Relaxed structures: La2FeAlO6

In La2FeAlO6, every Fe atom was replaced by Sc or Ru. Each began in the structure of La2FeAlO6, and the atoms and the lattice relaxed within its symmetry.

La2FeAlO6 (Fm-3m), spin-polarized, unstable to distortion according to a learned potential, relaxed in PBEsol (VASP):
{"group": "Fm-3m", "cell": {"a": 7.539}, "sites": [["Al", "4b", 0, 0, 0.5], ["Fe", "4a", 0, 0, 0], ["La", "8c", 0.25, 0.25, 0.25], ["O", "24e", 0, 0, 0.2516]]}

La2ScAlO6 (Fm-3m), unstable to distortion according to a learned potential, relaxed in PBEsol (VASP):
{"group": "Fm-3m", "cell": {"a": 7.784}, "sites": [["Al", "4b", 0, 0, 0.5], ["La", "8c", 0.25, 0.25, 0.25], ["O", "24e", 0, 0, 0.26], ["Sc", "4a", 0, 0, 0]]}

La2RuAlO6 (Fm-3m), spin-polarized, unstable to distortion according to a learned potential, relaxed in PBEsol (VASP):
{"group": "Fm-3m", "cell": {"a": 7.687}, "sites": [["Al", "4b", 0, 0, 0.5], ["La", "8c", 0.25, 0.25, 0.25], ["O", "24e", 0, 0, 0.2584], ["Ru", "4a", 0, 0, 0]]}

La2ScAlO6 (Fm-3m), held on the lattice of La2FeAlO6, relaxed in PBEsol (VASP):
{"group": "Fm-3m", "cell": {"a": 7.539}, "sites": [["Al", "4b", 0, 0, 0.5], ["La", "8c", 0.25, 0.25, 0.25], ["O", "24e", 0, 0, 0.2603], ["Sc", "4a", 0, 0, 0]]}
